Relaxed structures: Hf2ZrTiO8

In Hf2ZrTiO8, every Zr atom was replaced by Nb, Mo or Ta. Each began in the structure of Hf2ZrTiO8, and the atoms and the lattice relaxed within its symmetry.

Hf2ZrTiO8 (Pmm2), unstable to distortion according to a learned potential, relaxed in LDA (VASP):
{"group": "Pmm2", "cell": {"a": 3.494, "b": 6.995, "c": 5.083}, "sites": [["Hf", "2g", 0, 0.2515, 0.0003], ["O", "1a", 0, 0, 0.2105], ["O", "1a", 0, 0, 0.7156], ["O", "1b", 0, 0.5, 0.1889], ["O", "1b", 0, 0.5, 0.6698], ["O", "2h", 0.5, 0.2553, 0.8001], ["O", "2h", 0.5, 0.2605, 0.3077], ["Ti", "1d", 0.5, 0.5, 0.4929], ["Zr", "1c", 0.5, 0, 0.5061]]}

Hf2TaTiO8 (Pmm2), spin-polarized, unstable to distortion according to a learned potential, relaxed in LDA (VASP):
{"group": "Pmm2", "cell": {"a": 3.482, "b": 6.992, "c": 5.024}, "sites": [["Hf", "2g", 0, 0.2608, 0.001], ["O", "1a", 0, 0, 0.1907], ["O", "1a", 0, 0, 0.671], ["O", "1b", 0, 0.5, 0.2209], ["O", "1b", 0, 0.5, 0.7143], ["O", "2h", 0.5, 0.2309, 0.7961], ["O", "2h", 0.5, 0.2491, 0.3054], ["Ta", "1c", 0.5, 0, 0.4884], ["Ti", "1d", 0.5, 0.5, 0.5097]]}
